Relaxed structures: Si3N4

In Si3N4, one Si atom in 12 (site 2 of 2) was replaced by B, Sb or Bi. All runs used one cell of 28 atoms, in which the atoms and the lattice relaxed.

B substituting for Si (site 2 of 2) in Si3N4 (P31c), 1 in 12, spin-polarized, relaxed in PBEsol (VASP):
28
Lattice="-0.013 -0.003 5.5551 7.7056 0.0095 -0.0178 -3.8445 6.6962 0.0053" pbc="T T T"
N 0.004 4.491 0.726
Si 1.323 3.437 1.076
Si -1.546 3.774 1.051
Si 0.257 6.188 1.061
N -1.187 2.063 1.198
N 2.616 4.583 1.314
N -1.408 6.686 1.307
N 1.11 2.617 2.6
N -2.115 4.344 2.611
N 1.02 6.406 2.613
Si -0.356 1.675 2.708
Si 2.525 5.579 2.719
Si -2.177 6.079 2.732
N -3.827 6.661 2.734
N 3.841 2.247 3.526
Si 4.112 0.58 3.898
Si 2.272 2.885 3.856
Si 5.213 3.24 3.874
N 2.453 0.026 4.111
N 6.439 2.02 4.131
N 2.611 4.571 4.091
N 4.966 0.369 5.401
N 1.67 2.316 5.378
N 4.987 4.136 5.357
N 7.596 0.089 5.478
Si 1.566 0.599 5.496
B 6.368 1.123 5.462
Si 3.507 5.047 5.487

Sb substituting for Si (site 2 of 2) in Si3N4 (P31c), 1 in 12, spin-polarized, relaxed in PBEsol (VASP):
28
Lattice="0.0227 0.0542 5.6552 8.0166 0.0098 0.0313 -3.9999 6.8119 0.049" pbc="T T T"
Sb 6.606 0.958 0.218
N 0.007 4.53 0.875
Si 1.41 3.514 1.148
Si -1.614 3.967 1.196
Si 0.157 6.216 1.163
N 2.706 4.714 1.337
N -1.48 6.75 1.373
N -1.205 2.357 1.586
N 7.983 0.096 2.745
N 1.27 2.702 2.713
N -2.298 4.547 2.718
N 1.064 6.536 2.657
Si 2.654 5.741 2.778
Si -2.385 6.284 2.792
Si -0.245 1.829 2.896
N 4.054 2.346 3.619
Si 4.178 0.623 3.835
N 2.517 0.161 4.039
Si 2.459 2.99 3.963
Si 5.443 3.348 3.997
N -1.242 2.238 4.23
N 2.84 4.699 4.18
N 4.762 0.322 5.414
N 1.803 2.408 5.515
N -3.714 6.678 5.52
Si 1.806 0.638 5.553
N 5.244 4.093 5.581
Si 3.793 5.055 5.627
